Relaxed structures from a DFT study of Se on O's site in ZnInGaO4 (R3m)

They can include metastable forms and reference structures, such as a clean host or a free molecule. Learned potentials proposed many of the starting structures, and made any amorphous part.

A periodic cell (Ga9In9O35SeZn9), relaxed in r2SCAN:
63
Lattice="-4.966 -8.6013 0 4.966 -8.6013 0 -1.6553 -4.7785 8.5883" pbc="T T T"
Zn -0.007 -5.729 0.021
O -0.011 -15.276 0.547
Zn 0.016 -11.471 0.489
O -3.301 -9.561 0.524
O 3.293 -9.553 0.546
O -1.672 -6.703 0.533
O 1.691 -6.707 0.54
O 0.003 -3.8 0.533
O 1.731 -12.466 0.646
O -1.726 -12.477 0.65
O 0.01 -9.463 0.651
O -0.01 -5.725 2.413
O 0.012 -17.207 2.499
Ga 0.016 -15.286 2.495
O 1.67 -14.351 2.512
O -3.336 -11.452 2.515
O 0.012 -11.47 2.51
O 3.334 -11.469 2.513
Ga -3.303 -9.558 2.486
Ga 3.316 -9.569 2.495
O -1.68 -8.582 2.518
Ga -1.656 -6.688 2.51
Ga 1.647 -6.681 2.482
Ga 0.001 -3.818 2.51
O -1.651 -14.339 2.611
Ga 1.713 -12.454 2.587
Ga -1.705 -12.424 2.563
Ga -0.022 -9.507 2.564
O 1.663 -8.597 2.606
O -1.634 -18.203 4.425
O -3.38 -15.25 4.413
O 0.051 -15.285 4.425
O -3.254 -9.59 4.45
O -4.964 -12.445 4.463
O 1.656 -12.422 4.489
O -1.647 -12.334 4.465
O -0.071 -9.605 4.466
O -1.636 -6.677 4.463
In -1.66 -14.237 5.337
In 1.568 -8.644 5.339
In 0.096 -17.256 5.386
In 1.663 -14.342 5.544
In 3.322 -11.468 5.543
In -3.317 -11.465 5.567
In 0.001 -11.465 5.611
In -1.659 -8.594 5.566
In -0.003 -5.731 5.57
O 0.003 -13.363 6.575
O -3.312 -13.348 6.578
O -4.949 -10.536 6.587
O -1.66 -10.507 6.639
O 1.645 -10.519 6.575
O -0.027 -7.656 6.579
O -3.28 -7.645 6.587
O -1.664 -4.77 6.615
Se -1.676 -16.229 6.858
Zn -3.297 -13.378 8.536
Zn -0.011 -13.391 8.525
Zn -4.957 -10.498 8.548
Zn 1.663 -10.493 8.524
Zn -3.317 -7.657 8.547
Zn 0.007 -7.656 8.538
Zn -1.656 -4.776 8.573

A periodic cell (Ga9In9O35SeZn9, charge +2), relaxed in r2SCAN:
63
Lattice="-4.966 -8.6013 0 4.966 -8.6013 0 -1.6553 -4.7785 8.5883" pbc="T T T"
Zn -1.649 -14.347 0.008
Zn 1.672 -8.599 0.003
Zn 0.025 -5.749 0.005
Zn -0.685 -11.075 0.445
O 0.011 -15.313 0.549
O -3.28 -9.581 0.528
O 3.331 -9.549 0.555
O 1.674 -6.704 0.569
O -1.678 -6.603 0.558
O -0.083 -3.844 0.557
O -1.893 -12.497 0.655
O -0.046 -9.321 0.651
O 1.64 -14.187 2.365
O 3.172 -11.528 2.355
O -0.038 -11.448 2.398
Ga 0.029 -15.266 2.492
O -3.386 -11.479 2.537
Ga -3.27 -9.583 2.471
Ga 3.304 -9.592 2.493
O -1.686 -8.531 2.512
Ga 1.69 -6.707 2.526
Ga -1.665 -6.627 2.519
Ga -0.058 -3.844 2.519
O 0.031 -17.219 2.609
O -1.64 -14.356 2.559
Ga -1.756 -12.462 2.598
Ga -0.021 -9.452 2.592
O 1.678 -8.601 2.585
O 0.047 -5.76 2.557
Ga 1.566 -12.372 2.761
O -1.644 -18.243 4.44
O 0.072 -15.258 4.441
O -3.135 -9.653 4.411
O -5.005 -12.437 4.458
O -1.6 -12.391 4.484
O -0.017 -9.628 4.478
O -1.659 -6.658 4.457
O -3.176 -15.363 4.562
O 1.636 -12.41 4.597
In 0.182 -17.303 5.16
In 1.621 -8.715 5.443
In -1.574 -14.257 5.476
In -3.285 -11.5 5.538
In -1.617 -8.61 5.549
In 0.039 -5.752 5.513
In 1.696 -14.356 5.625
In 3.349 -11.495 5.636
In -0.002 -11.468 5.689
O -4.895 -10.542 6.539
O -3.248 -7.685 6.545
O -3.263 -13.408 6.583
O 0.022 -13.393 6.64
O -1.651 -10.517 6.64
O 1.675 -10.517 6.637
O 0.054 -7.673 6.572
O -1.601 -4.813 6.629
Se -1.244 -16.498 7.151
Zn 1.648 -16.235 8.516
Zn -3.371 -13.235 8.536
Zn -4.976 -10.512 8.51
Zn -0.156 -7.668 8.522
O -0.21 -17.078 8.584
Zn -6.604 -13.39 8.572

A periodic cell (Ga9In9O35SeZn9, charge +2, atomic moments summing to 1.7 μB), relaxed in r2SCAN:
63
Lattice="-4.966 -8.6013 0 4.966 -8.6013 0 -1.6553 -4.7785 8.5883" pbc="T T T"
Zn 0.001 -5.732 0.024
O -0.004 -15.283 0.543
Zn -0.021 -11.453 0.534
O -3.308 -9.557 0.505
O 3.305 -9.553 0.541
O -1.671 -6.673 0.536
O 1.685 -6.704 0.55
O -0.021 -3.814 0.536
O -1.703 -12.461 0.614
O 1.687 -12.439 0.605
O 0.008 -9.493 0.613
Ga 0.011 -15.285 2.485
O 1.663 -14.331 2.51
O -3.34 -11.468 2.458
O 0 -11.465 2.473
O 3.311 -11.472 2.508
Ga -3.285 -9.568 2.453
Ga 3.313 -9.564 2.482
O -1.667 -8.571 2.461
Ga -1.655 -6.678 2.522
Ga 1.658 -6.688 2.5
O 0.009 -5.735 2.471
Ga -0.008 -3.823 2.522
O 0.021 -17.212 2.551
O -1.654 -14.331 2.588
Ga -1.725 -12.43 2.572
Ga 1.7 -12.448 2.622
Ga -0.027 -9.49 2.572
O 1.653 -8.601 2.581
O -1.65 -18.176 4.438
O 0.022 -15.286 4.44
O -3.199 -9.619 4.415
O -3.314 -15.289 4.47
O -4.952 -12.424 4.476
O 1.635 -12.409 4.507
O -1.643 -12.318 4.462
O -0.082 -9.617 4.462
O -1.645 -6.7 4.478
In 0.135 -17.28 5.247
In -1.638 -14.199 5.346
In 1.55 -8.681 5.348
In 1.661 -14.335 5.558
In -3.309 -11.465 5.589
In -0.005 -11.465 5.643
In 3.316 -11.47 5.558
In -1.657 -8.602 5.588
In -0.001 -5.729 5.56
O -3.285 -13.378 6.586
O -0.01 -13.376 6.584
O -4.957 -10.47 6.572
O -1.666 -10.502 6.648
O 1.65 -10.501 6.583
O -3.343 -7.671 6.573
O 0.016 -7.665 6.587
O -1.657 -4.775 6.599
Se -1.616 -16.264 6.907
Zn 0.005 -13.378 8.536
Zn -4.96 -10.509 8.542
Zn 1.659 -10.514 8.536
Zn -3.309 -7.648 8.542
Zn -3.315 -13.351 8.553
Zn -0.025 -7.655 8.556
Zn -1.655 -4.775 8.551

A periodic cell (Ga9In9O35SeZn9, charge +4), relaxed in r2SCAN:
63
Lattice="-4.966 -8.6013 0 4.966 -8.6013 0 -1.6553 -4.7785 8.5883" pbc="T T T"
O 1.592 -12.343 0.086
Zn -3.253 -6.11 0.259
Zn -0.245 -11.278 0.411
O -3.318 -9.524 0.52
O -0.082 -15.329 0.562
O -1.749 -12.396 0.551
O 3.311 -9.535 0.569
O 0.021 -9.448 0.571
O -1.522 -6.718 0.619
O 1.656 -6.678 0.567
O -0.039 -3.807 0.556
O 1.658 -14.248 2.35
O 0.032 -11.481 2.4
O 3.195 -11.495 2.438
Ga -3.286 -9.558 2.448
Ga -0.053 -15.212 2.475
O -1.691 -14.277 2.517
Ga -1.732 -12.396 2.538
O -3.361 -11.448 2.49
Ga 3.281 -9.562 2.494
O -1.669 -8.578 2.505
Ga 1.664 -6.663 2.513
Ga -0.037 -3.796 2.519
O 0.001 -17.161 2.649
Ga -0.026 -9.496 2.555
O 1.646 -8.581 2.633
Ga -1.6 -6.672 2.576
O 0.047 -5.698 2.637
Ga 1.62 -12.423 2.752
O -0.002 -15.084 4.417
O -1.637 -12.314 4.44
O -3.23 -9.61 4.429
O -0.1 -9.638 4.447
O -1.64 -18.173 4.507
O -4.999 -12.321 4.504
O -1.689 -6.65 4.477
O -3.184 -15.315 4.556
O 1.573 -12.431 4.584
In 0.146 -17.054 4.979
In 1.527 -8.67 5.317
In -1.658 -14.168 5.433
In 3.246 -11.509 5.535
In -3.303 -11.44 5.511
In 0.007 -5.713 5.518
In -1.649 -8.578 5.571
In 1.667 -14.312 5.656
In -0.054 -11.448 5.676
O -3.32 -7.642 6.516
O 0.054 -7.645 6.549
O -0.067 -13.412 6.632
O -3.308 -13.335 6.572
O -1.721 -10.486 6.628
O 1.628 -10.463 6.572
O -1.635 -4.758 6.611
O -5.067 -10.526 6.825
Se -0.971 -17.59 7.237
Zn -3.309 -13.358 8.539
Zn -3.223 -7.574 8.479
Zn -0.077 -7.621 8.52
Zn -1.67 -4.796 8.546
Zn 0.025 -13.332 8.579
Zn -1.624 -10.475 8.574
Zn 1.605 -10.478 8.553

A periodic cell (Ga9In9O35SeZn9, charge +1, atomic moments summing to 0.9 μB), relaxed in r2SCAN:
63
Lattice="-4.966 -8.6013 0 4.966 -8.6013 0 -1.6553 -4.7785 8.5883" pbc="T T T"
Zn -0.004 -5.726 0.015
O -0.005 -15.279 0.546
Zn 0.019 -11.479 0.518
O -3.303 -9.558 0.51
O 3.303 -9.55 0.546
O -1.669 -6.69 0.534
O 1.685 -6.704 0.543
O -0.004 -3.802 0.533
O -1.693 -12.458 0.618
O 1.718 -12.454 0.634
O 0.014 -9.505 0.615
O 0.004 -5.729 2.438
O 0.021 -17.209 2.52
Ga 0.011 -15.288 2.494
O 1.664 -14.345 2.519
O -3.328 -11.462 2.475
O 0.012 -11.471 2.471
O 3.326 -11.459 2.518
Ga -3.29 -9.563 2.465
Ga 3.318 -9.558 2.493
O -1.662 -8.581 2.472
Ga -1.651 -6.683 2.508
Ga 1.653 -6.683 2.492
Ga 0 -3.819 2.508
O -1.652 -14.332 2.58
Ga 1.72 -12.456 2.608
Ga -1.713 -12.431 2.566
Ga -0.018 -9.499 2.565
O 1.656 -8.598 2.578
O -1.642 -18.17 4.442
O -3.338 -15.273 4.441
O 0.023 -15.29 4.441
O -3.222 -9.603 4.422
O -4.956 -12.434 4.455
O 1.646 -12.414 4.497
O -1.634 -12.333 4.46
O -0.065 -9.618 4.458
O -1.636 -6.689 4.456
In 0.13 -17.272 5.351
In -1.655 -14.221 5.369
In 1.556 -8.654 5.367
In 1.668 -14.345 5.545
In 3.33 -11.466 5.547
In -3.311 -11.466 5.569
In 0.003 -11.465 5.631
In -1.653 -8.597 5.568
In -0.002 -5.727 5.557
O -3.302 -13.355 6.575
O 0.003 -13.371 6.58
O -4.941 -10.521 6.577
O -1.658 -10.506 6.636
O 1.653 -10.512 6.581
O -3.286 -7.655 6.575
O -0.013 -7.658 6.575
O -1.661 -4.77 6.6
Se -1.642 -16.253 6.884
Zn -3.307 -13.366 8.537
Zn 0.005 -13.382 8.531
Zn -4.959 -10.511 8.539
Zn 1.662 -10.51 8.533
Zn -3.305 -7.644 8.537
Zn -0.006 -7.65 8.537
Zn -1.653 -4.774 8.555

A periodic cell (Ga9In9O35SeZn9, charge +3, atomic moments summing to 0.8 μB), relaxed in r2SCAN:
63
Lattice="-4.966 -8.6013 0 4.966 -8.6013 0 -1.6553 -4.7785 8.5883" pbc="T T T"
Zn -3.279 -5.84 0.018
Zn 0.03 -5.724 0.002
O 1.607 -12.35 0.093
Zn -0.661 -11.13 0.421
O -0.007 -15.304 0.549
O -3.298 -9.572 0.518
O -1.906 -12.493 0.642
O 3.331 -9.523 0.567
O -0.026 -9.404 0.58
O 1.665 -6.709 0.563
O -1.621 -6.642 0.574
O -0.071 -3.829 0.568
O 1.655 -14.206 2.372
O -0.031 -11.48 2.37
O 3.188 -11.493 2.415
Ga 0.014 -15.246 2.485
O -1.654 -14.348 2.545
O -3.38 -11.467 2.542
Ga -3.272 -9.578 2.454
Ga 3.298 -9.567 2.497
O -1.667 -8.555 2.466
Ga 1.679 -6.699 2.514
Ga -1.637 -6.644 2.531
Ga -0.052 -3.822 2.531
O 0.033 -17.198 2.633
Ga -1.766 -12.461 2.598
Ga -0.031 -9.493 2.563
O 1.645 -8.606 2.601
O 0.053 -5.734 2.577
Ga 1.589 -12.383 2.751
O 0.043 -15.204 4.443
O -0.07 -9.654 4.449
O -3.142 -9.636 4.409
O -1.645 -18.167 4.477
O -5.003 -12.393 4.484
O -1.625 -12.38 4.482
O -1.659 -6.669 4.453
O -3.189 -15.345 4.553
O 1.618 -12.398 4.593
In 0.188 -17.21 5.092
In 1.558 -8.701 5.347
In -1.611 -14.257 5.468
In -3.305 -11.474 5.547
In 0.018 -5.732 5.513
In 1.7 -14.332 5.614
In 3.327 -11.465 5.628
In -1.619 -8.6 5.571
In -0.02 -11.477 5.691
O -3.256 -7.655 6.531
O -3.277 -13.398 6.58
O -0.019 -13.435 6.632
O -4.942 -10.476 6.601
O -1.671 -10.513 6.638
O 1.651 -10.472 6.607
O 0.071 -7.665 6.557
O -1.616 -4.781 6.62
Se -1.13 -16.908 7.289
Zn -3.367 -13.263 8.535
Zn -0.153 -7.653 8.51
Zn -3.244 -7.575 8.498
Zn 0.022 -13.366 8.579
Zn 1.642 -10.522 8.574
Zn -1.643 -4.776 8.557

A periodic cell (Ga9In9O35SeZn9, charge +6), relaxed in r2SCAN:
63
Lattice="-4.966 -8.6013 0 4.966 -8.6013 0 -1.6553 -4.7785 8.5883" pbc="T T T"
Zn -3.252 -6.081 0.232
Zn -1.43 -2.782 0.223
O 1.658 -12.44 0.287
Zn -0.389 -11.241 0.323
O -0.062 -15.307 0.491
O -1.744 -12.459 0.5
O -3.28 -9.568 0.451
O 0.012 -9.465 0.511
O 3.299 -9.514 0.496
O -1.542 -6.722 0.624
O 1.621 -6.668 0.57
O 0.035 -3.893 0.608
O 0.033 -11.49 2.328
Ga -3.221 -9.607 2.345
Ga -0.049 -15.178 2.397
O 1.653 -14.245 2.369
O 3.22 -11.496 2.387
Ga 3.224 -9.559 2.419
O 0.007 -17.188 2.467
O -1.701 -14.305 2.521
Ga -1.7 -12.421 2.515
O -3.333 -11.481 2.497
Ga -0.001 -9.524 2.515
O -1.642 -8.591 2.527
O 1.635 -8.577 2.543
Ga 1.635 -6.675 2.514
Ga -1.643 -6.691 2.589
Ga -0.007 -3.832 2.581
Ga 1.615 -12.405 2.764
O -0.002 -5.734 2.794
O -1.697 -18.182 4.448
O -0.001 -15.141 4.405
O -1.589 -12.312 4.415
O -0.028 -9.668 4.415
O -3.2 -9.627 4.381
O -5.02 -12.266 4.542
In 0.08 -17.168 4.572
O -3.193 -15.349 4.563
O 1.605 -12.384 4.59
O -1.842 -6.73 4.552
In -1.674 -14.159 5.384
In -1.61 -8.656 5.441
In 1.525 -8.66 5.386
In -3.261 -11.466 5.464
In -0.026 -5.72 5.489
In 1.618 -14.269 5.614
In 3.257 -11.46 5.609
In -0.03 -11.442 5.664
O -3.328 -13.337 6.529
O -0.04 -7.649 6.522
O -0.069 -13.426 6.604
O -1.726 -10.464 6.596
O 1.68 -10.416 6.599
O -1.659 -4.776 6.591
O 1.199 -16.425 6.714
O -5.018 -10.215 6.801
Se -0.294 -17.151 7.215
Zn -3.3 -13.335 8.478
Zn -1.647 -10.515 8.539
Zn 1.583 -10.526 8.549
Zn -0.07 -7.672 8.479
Zn -1.638 -4.799 8.529
Zn -0.005 -13.307 8.554

A periodic cell (Ga9In9O35SeZn9, charge +5, atomic moments summing to 0.8 μB), relaxed in r2SCAN:
63
Lattice="-4.966 -8.6013 0 4.966 -8.6013 0 -1.6553 -4.7785 8.5883" pbc="T T T"
O 1.504 -12.357 0.103
Zn -3.234 -6.196 0.283
Zn -0.312 -11.167 0.405
O -1.707 -12.398 0.495
O -3.296 -9.527 0.507
O -0.053 -3.798 0.546
O -0.071 -15.351 0.554
O 3.308 -9.553 0.557
O 0.047 -9.384 0.588
O -1.499 -6.712 0.636
O 1.656 -6.667 0.576
O 1.655 -14.25 2.357
O -3.334 -11.473 2.445
O 0.035 -11.464 2.382
O 3.193 -11.496 2.448
Ga -3.261 -9.576 2.431
Ga -0.046 -15.222 2.48
O -1.675 -14.276 2.481
Ga -1.702 -12.4 2.536
Ga 3.29 -9.564 2.483
O -1.659 -8.575 2.519
Ga 1.669 -6.654 2.525
Ga -0.029 -3.798 2.512
O 0.018 -17.178 2.634
Ga -0.01 -9.482 2.572
Ga -1.599 -6.672 2.601
O 1.667 -8.575 2.662
O 0.044 -5.696 2.656
Ga 1.608 -12.422 2.76
O -0.018 -15.116 4.429
O -1.599 -12.322 4.433
O -3.202 -9.647 4.416
O -1.61 -18.154 4.526
O -4.974 -12.308 4.502
O -0.086 -9.647 4.464
O -1.712 -6.665 4.506
O -3.181 -15.29 4.556
O 1.567 -12.43 4.593
In 0.163 -17.1 4.928
In 1.532 -8.644 5.294
In -1.647 -14.162 5.442
In -3.259 -11.467 5.494
In 3.258 -11.527 5.494
In 0.005 -5.715 5.525
In -1.662 -8.587 5.582
In 1.651 -14.334 5.668
In -0.026 -11.437 5.69
O -3.448 -7.71 6.519
O 0.042 -7.65 6.543
O -0.052 -13.398 6.634
O -3.303 -13.332 6.574
O -1.706 -10.491 6.632
O 1.726 -10.414 6.59
O -1.641 -4.761 6.603
O -5.083 -10.456 6.841
Se -1.068 -17.68 7.348
Zn -3.294 -13.339 8.536
Zn -3.253 -7.591 8.491
Zn -0.076 -7.629 8.513
Zn -1.666 -4.827 8.539
Zn 0.049 -13.309 8.575
Zn -1.618 -10.467 8.579
Zn 1.602 -10.507 8.586

A periodic cell (Ga9In9O35SeZn9), relaxed in r2SCAN:
63
Lattice="-4.966 -8.6013 0 4.966 -8.6013 0 -1.6553 -4.7785 8.5883" pbc="T T T"
Zn -1.642 -14.324 0.002
Zn 1.653 -8.616 -0.001
Zn -0.016 -5.727 0.022
Se 1.669 -12.44 0.307
O 1.664 -6.694 0.54
O -0.033 -15.342 0.588
O -1.727 -12.423 0.589
O -3.311 -9.557 0.565
O -0.034 -9.496 0.588
O 3.333 -9.508 0.588
O -1.648 -6.755 0.579
O 0.058 -3.799 0.578
O -0.008 -5.729 2.431
O 0.01 -17.209 2.522
O -1.65 -14.327 2.516
O 1.651 -8.605 2.517
Ga -1.658 -6.693 2.54
Ga 1.65 -6.684 2.507
Ga 0.002 -3.818 2.539
Ga -0.005 -15.305 2.56
Ga -1.659 -12.413 2.554
O -3.309 -11.454 2.572
O -0.035 -11.445 2.57
O 3.332 -11.445 2.645
Ga -3.317 -9.552 2.554
Ga -0.009 -9.556 2.556
Ga 3.32 -9.544 2.56
O -1.665 -8.609 2.57
O 1.647 -14.364 2.652
Ga 1.64 -12.414 2.663
O -3.341 -15.272 4.443
O -1.649 -18.12 4.502
O -0.03 -15.316 4.503
O -4.954 -12.481 4.469
O -1.635 -12.421 4.505
O 1.617 -12.4 4.547
O 0.008 -9.574 4.507
O -3.329 -9.544 4.5
O -1.599 -6.674 4.47
In -1.667 -14.325 5.508
In 1.656 -14.334 5.483
In -3.304 -11.474 5.487
In 3.31 -11.467 5.486
In -1.645 -8.601 5.493
In 1.641 -8.594 5.507
In -0.007 -17.198 5.617
In -0.013 -11.458 5.648
In 0 -5.734 5.567
O -1.745 -16.192 6.549
O -4.971 -10.602 6.514
O -3.238 -7.594 6.52
O -3.313 -13.374 6.605
O -0.003 -13.402 6.623
O -1.684 -10.495 6.635
O 1.675 -10.494 6.626
O -0.002 -7.644 6.606
O -1.666 -4.771 6.604
Zn -4.979 -10.892 8.431
Zn -3.003 -7.456 8.442
Zn -1.957 -16.071 8.481
Zn -3.324 -13.395 8.556
Zn 0.004 -7.627 8.556
Zn -1.654 -4.785 8.562

A periodic cell (Ga9In9O35SeZn9, charge +2), relaxed in r2SCAN:
63
Lattice="-4.966 -8.6013 0 4.966 -8.6013 0 -1.6553 -4.7785 8.5883" pbc="T T T"
Zn 1.632 -8.598 0.032
Zn -0.003 -5.689 0.01
Zn -0.064 -0.164 0.007
Zn -1.684 -14.291 0.056
Zn -3.292 -6.576 0.244
O -0.141 -15.475 0.586
O -1.733 -12.368 0.562
O 0.003 -9.614 0.566
O 3.266 -9.627 0.568
O -3.294 -9.535 0.579
O -1.496 -6.87 0.616
O 1.63 -6.685 0.555
O 0.056 -3.787 0.576
O 1.673 -14.351 2.437
O 0.139 -11.583 2.361
O 3.2 -11.574 2.402
Ga -0.051 -15.299 2.538
O -1.663 -14.301 2.465
Ga -1.636 -12.396 2.511
Ga -3.302 -9.564 2.54
Ga 0.028 -9.625 2.527
Ga 3.266 -9.619 2.527
O 1.65 -8.604 2.507
Ga 1.641 -6.669 2.502
O -0.004 -5.674 2.529
Ga -0.011 -3.785 2.548
O -0.029 -17.233 2.603
O -3.313 -11.463 2.591
O -1.627 -8.641 2.614
Ga -1.588 -6.721 2.587
Ga 1.662 -12.516 2.872
O -3.332 -15.229 4.428
O 0.032 -15.147 4.433
O -1.667 -18.222 4.471
O -5.019 -12.267 4.545
O -1.567 -12.35 4.455
O 0.025 -9.634 4.47
O -3.328 -9.534 4.491
O -1.665 -6.605 4.485
O 1.659 -12.395 4.681
In -0.017 -17.069 5.321
In -1.667 -14.251 5.472
In -3.252 -11.413 5.472
In -1.634 -8.569 5.468
In 1.633 -8.563 5.46
In 0.002 -5.669 5.509
In 1.663 -14.295 5.665
In -0.01 -11.421 5.723
In 3.294 -11.392 5.704
O -1.705 -16.152 6.434
O -3.276 -7.6 6.507
O -3.325 -13.284 6.568
O -1.7 -10.445 6.633
O -0.002 -7.595 6.552
O -0.039 -13.364 6.661
O 1.664 -10.412 6.683
O -1.602 -4.722 6.666
O -4.975 -10.175 6.772
Se -0.068 -17.694 8.362
Zn -1.906 -16.155 8.384
Zn -3.245 -13.503 8.507
Zn -3.138 -7.616 8.466
Zn -0.021 -7.62 8.505

A periodic cell (Ga9In9O35SeZn9, charge +2, atomic moments summing to 1.6 μB), relaxed in r2SCAN:
63
Lattice="-4.966 -8.6013 0 4.966 -8.6013 0 -1.6553 -4.7785 8.5883" pbc="T T T"
Zn -1.656 -14.333 0.033
Zn -4.909 -8.559 0.017
Zn 1.651 -8.602 0.027
Zn -0.005 -5.74 0.014
Se 1.639 -12.218 0.178
O -0.004 -15.295 0.592
O -1.706 -12.41 0.577
O -3.288 -9.572 0.563
O -0.065 -9.473 0.572
O 3.363 -9.465 0.582
O -1.655 -6.703 0.594
O 1.654 -6.686 0.553
O 0.039 -3.819 0.58
O 0.068 -11.505 2.436
O 0.016 -17.197 2.547
O -1.648 -14.323 2.508
O 1.661 -14.271 2.522
O -3.309 -11.476 2.548
O 3.252 -11.502 2.477
Ga -3.299 -9.562 2.534
Ga -0.003 -9.558 2.54
Ga 3.313 -9.549 2.542
O 1.652 -8.612 2.499
Ga 1.655 -6.688 2.513
O -0.001 -5.728 2.495
Ga 0.007 -15.279 2.557
Ga -1.649 -12.419 2.556
O -1.652 -8.594 2.572
Ga -1.651 -6.681 2.563
Ga 0 -3.829 2.561
Ga 1.654 -12.429 2.851
O -1.658 -18.201 4.474
O -3.312 -15.295 4.459
O 0.022 -15.281 4.493
O -5.006 -12.417 4.487
O -1.591 -12.39 4.484
O -3.306 -9.568 4.475
O 0.01 -9.637 4.473
O -1.669 -6.663 4.493
O 1.64 -12.404 4.667
In 0.008 -17.218 5.469
In -1.649 -14.309 5.485
In -3.298 -11.471 5.503
In -1.637 -8.624 5.47
In 1.634 -8.628 5.479
In -0.001 -5.735 5.541
In 1.654 -14.34 5.61
In 3.32 -11.464 5.648
In -0.018 -11.459 5.727
O -1.696 -16.237 6.544
O -3.304 -13.379 6.584
O -4.942 -10.524 6.585
O -1.691 -10.489 6.64
O -3.269 -7.661 6.573
O -0.001 -7.66 6.587
O -0.027 -13.421 6.658
O 1.67 -10.467 6.664
O -1.635 -4.799 6.655
Zn -2.129 -15.952 8.398
Zn -2.859 -7.356 8.431
Zn -3.351 -13.324 8.539
Zn -4.964 -10.752 8.52
Zn -0.009 -7.644 8.543

A periodic cell (Ga9In9O35SeZn9, charge +4), relaxed in r2SCAN:
63
Lattice="-4.966 -8.6013 0 4.966 -8.6013 0 -1.6553 -4.7785 8.5883" pbc="T T T"
Zn -1.612 -14.346 0.038
Zn 1.642 -8.55 0.013
Zn 0.082 -5.625 0.001
Zn -1.522 -8.76 0.087
Zn 4.684 -8.884 0.16
O -1.911 -6.338 0.378
O -0.062 -15.549 0.516
O -1.676 -12.398 0.549
O -3.337 -9.484 0.52
O 3.094 -9.751 0.618
O 0.077 -9.586 0.606
O 1.627 -6.672 0.561
O 0.06 -3.744 0.6
O -1.636 -8.445 2.318
O -1.634 -14.31 2.429
O 1.65 -14.169 2.376
O 0.107 -11.496 2.366
O -0.051 -17.257 2.541
Ga -0.01 -15.299 2.451
Ga -1.623 -12.404 2.515
O 3.223 -11.541 2.519
Ga -3.302 -9.506 2.514
Ga 1.662 -6.643 2.522
O -0.037 -5.692 2.486
O -3.272 -11.415 2.569
Ga 3.246 -9.6 2.582
Ga 0.036 -9.521 2.568
O 1.668 -8.548 2.592
Ga -1.692 -6.572 2.63
Ga 0.014 -3.765 2.555
Ga 1.622 -12.389 2.899
O 0.062 -15.188 4.394
O -1.631 -18.155 4.528
O -3.278 -15.172 4.491
O -1.576 -12.386 4.471
O -4.973 -12.289 4.535
O -0.031 -9.555 4.467
O -3.255 -9.462 4.454
O -1.699 -6.579 4.518
O 1.63 -12.4 4.707
In 0.035 -17.072 5.379
In -3.214 -11.39 5.42
In -1.617 -14.273 5.514
In 1.651 -8.537 5.528
In 0.013 -5.671 5.508
In 3.273 -11.383 5.593
In -1.629 -8.528 5.576
In 1.645 -14.301 5.688
In -0.02 -11.389 5.726
O -1.594 -16.19 6.589
O -1.688 -10.43 6.638
O -3.312 -7.598 6.595
O 0.024 -7.564 6.579
O -0.043 -13.354 6.657
O 1.677 -10.411 6.656
O -1.547 -4.667 6.734
O -3.459 -13.161 6.756
O -4.844 -10.342 6.79
Zn -5.123 -12.282 7.894
Se 0.231 -18.384 8.549
Zn -4.954 -16.218 8.536
Zn -1.882 -16.132 8.483
Zn -3.262 -7.742 8.541

A periodic cell (Ga9In9O35SeZn9, charge +1, atomic moments summing to 0.8 μB), relaxed in r2SCAN:
63
Lattice="-4.966 -8.6013 0 4.966 -8.6013 0 -1.6553 -4.7785 8.5883" pbc="T T T"
Zn -0.009 -5.739 0.016
Zn 3.312 -5.737 0.001
Se 1.559 -12.377 0.284
O 1.656 -6.702 0.543
O -0.04 -15.347 0.587
O -1.733 -12.422 0.559
O -3.3 -9.572 0.557
O -0.047 -9.505 0.559
O 3.33 -9.505 0.586
O -1.659 -6.725 0.579
O 0.023 -3.815 0.577
O 0.015 -17.217 2.525
O -1.647 -14.334 2.507
Ga -1.643 -12.428 2.525
O 0.05 -11.502 2.465
Ga -3.308 -9.566 2.542
Ga 0.002 -9.574 2.525
O -1.652 -8.619 2.546
O 1.653 -8.619 2.511
Ga 1.648 -6.692 2.504
O -0.012 -5.735 2.452
Ga 0.001 -15.311 2.557
O 1.662 -14.363 2.595
O -3.298 -11.474 2.55
O 3.334 -11.47 2.591
Ga 3.322 -9.557 2.557
Ga -1.649 -6.708 2.558
Ga 0.014 -3.83 2.558
Ga 1.706 -12.459 2.733
O -3.344 -15.277 4.433
O -1.648 -18.163 4.491
O 0.003 -15.304 4.492
O -4.961 -12.456 4.491
O -1.599 -12.401 4.467
O -3.319 -9.556 4.489
O 0.001 -9.626 4.467
O -1.63 -6.688 4.491
O 1.642 -12.42 4.586
In -1.661 -14.318 5.464
In 1.657 -14.348 5.549
In -3.288 -11.475 5.491
In -1.642 -8.625 5.494
In 1.633 -8.614 5.462
In -0.012 -17.201 5.551
In 3.317 -11.468 5.552
In 0.003 -5.743 5.561
In -0.001 -11.47 5.672
O -1.747 -16.198 6.491
O -3.299 -13.376 6.59
O -0.015 -13.416 6.628
O -4.947 -10.56 6.565
O -1.676 -10.505 6.635
O 1.674 -10.488 6.631
O 0.001 -7.666 6.591
O -3.266 -7.643 6.565
O -1.65 -4.785 6.628
Zn -2.094 -16.004 8.363
Zn -3.338 -13.362 8.544
Zn -4.995 -10.877 8.473
Zn -0.035 -7.641 8.543
Zn -3.021 -7.452 8.477
Zn -6.61 -13.395 8.585
Zn -0.006 -13.395 8.586
